Magnetic moments of LuEu2Rh3Si8 (Immm)

The starting structure is that of Lu3Rh3Ga8 (Immm), with the Lu on one of its sites replaced by Eu, and Ga replaced by Si.

Method
VASP relaxed the atoms and the lattice in PBE+U, with PBE PAW potentials (Si, Rh_pv, Eu, Lu_3), a 520 eV cutoff, Gaussian smearing of 0.1 eV, U = 6 eV on Eu f and 7×7×7 k-points along the computed cell's own vectors. The spins are collinear and spin–orbit coupling is left out, so no moment has an orbital part. An atom's moment is the part within a sphere round it, so the atoms' moments needn't add up to the cell's. In a test, a search of spin orders like the one below ended with antiparallel spins for three in four known antiferromagnets, and with parallel ones for seven in eight ferromagnets.

Computing times, on virtual CPUs of a shared server
Method | k-points | Work | Runs | Total CPU time
PBE+U (VASP) | 7×7×7 | 1 cell of 14 atoms, relaxed | 7 | 77 h
A total includes any relaxation, mostly from another method's geometry, and further runs for band edges, spin states, other properties or references, whose cells and meshes can differ.

A machine-learned potential finds that the relaxed structure, once disturbed, distorts and gains about 62 meV per atom or more. The PBE+U formation energy is against the pure elements, each relaxed by the same method, and has no fitted corrections. In a test on known compounds, such values lay typically 0.05 eV per atom from measured enthalpies, and over 0.18 in one case of ten. It doesn't show whether the crystal is stable against other compounds.

Structure
The crystal is orthorhombic (Immm). Its 14-atom cell in extended XYZ format, in Å:
14
Lattice="4.1843 0 0 -2.0922 4.6769 6.0793 2.0922 -4.6769 6.0793" pbc="T T T"
Si 0 2.643 4.625
Si 4.184 -2.643 7.533
Si 4.184 -2.643 4.625
Si 0 2.643 7.533
Si 2.092 -1.221 8.078
Si 2.092 1.221 4.08
Si 2.092 1.221 8.078
Si 2.092 -1.221 4.08
Rh 2.092 0 0
Rh 2.092 -2.48 6.079
Rh 2.092 2.48 6.079
Eu 0 0 2.301
Eu 0 0 9.857
Lu 0 0 6.079

Spin moments in μB, in the same order of atoms:
PBE+U: −0.01 −0.01 −0.01 −0.01 0.00 0.00 0.00 0.00 −0.03 −0.02 −0.02 6.67 6.67 0.00

Results
Property | Method and value
Net spin moment of the 14-atom cell | PBE+U gives 13.99 μB
Formation energy | PBE+U gives −0.522 eV/atom
Volume | PBE+U gives 17.00 Å³ per atom

In PBE+U the state given has parallel spins, and no gap or one of under 0.1 eV. Its spins started with sizes of 7 μB on Eu. The crystal was first relaxed from a start with parallel spins, and two other patterns of signs were then tried at that geometry. The first state is the one given. The nearest other had antiparallel spins that cancel, and lay 2 meV per atom of Eu above it. So small a difference leaves the true order open. The relaxation kept the symmetry of the atoms and their starting spins. Any distortions of under 0.02 Å were then averaged out.